Computed properties of Sc2GaAlS6 (Cm)

Sc2GaAlS6 was modelled from In2GaAlO6 (Cm; itself made from Ga2O3 by substitution) by replacing O by S, then replacing In by Sc.

We optimised the atoms and lattice with plane-wave PBEsol in VASP, keeping the symmetry. We then ran G0W0@PBE (VASP) on the result. For comparison we relaxed it with the machine-learned potential PET-MAD-S 1.6.

Computing times, on virtual CPUs of a shared server
Method | k-points | One run
PBEsol (VASP) | 7×3×7 | 3.9 min on 2 CPUs
G0W0@PBE (VASP) | 3×1×3 | 16 min on 6 CPUs
PET-MAD-S 1.6 | n/a | under 1 s on 1 CPU
One run is the wall time to compute the 10-atom cell from scratch, at fixed geometry with those k-points, plus any analysis of its bands, orbitals and charges, which differs between methods.

The cell's proportions changed by 24% as it relaxed. The G0W0@PBE k-mesh misses a band edge, which was reached by a step of 0.29 eV along the PBEsol bands. The formation energy's elemental references include the S8 molecule.

The crystal is monoclinic (Cm). Its primitive cell in extended XYZ format, in Å:
10
Lattice="0 0 3.6453 3.3897 -7.79 0 4.9636 4.1652 -1.8226" pbc="T T T"
S 5.493 2.608 0
S 2.845 -6.122 1.823
S 3.237 -2.921 0
S 5.075 -0.797 1.823
S 5.814 -4.122 1.823
S 2.589 0.638 0
Al 5.548 -2.283 0
Ga 2.795 -1.492 1.823
Sc 4.266 -5.298 0
Sc 4.105 1.663 1.823

Property | Method and value
Band gap (eV) | PBEsol gives 1.20, G0W0@PBE gives 2.40
Formation energy (eV/atom) | PBEsol gives −1.349, PET-MAD-S 1.6 gives −1.541
Volume per atom (Å³) | PBEsol gives 19.24, PET-MAD-S 1.6 gives 20.37
Bulk modulus (GPa) | PET-MAD-S 1.6 gives 44
Harmonic-mean electron mass (m_e) | PBEsol gives 0.575
Harmonic-mean hole mass (m_e) | PBEsol gives 0.53

In PBEsol the gap is indirect; the valence edge is mainly S p.

At 0 K, PET-MAD-S 1.6 finds no imaginary vibration in a supercell of 40 atoms.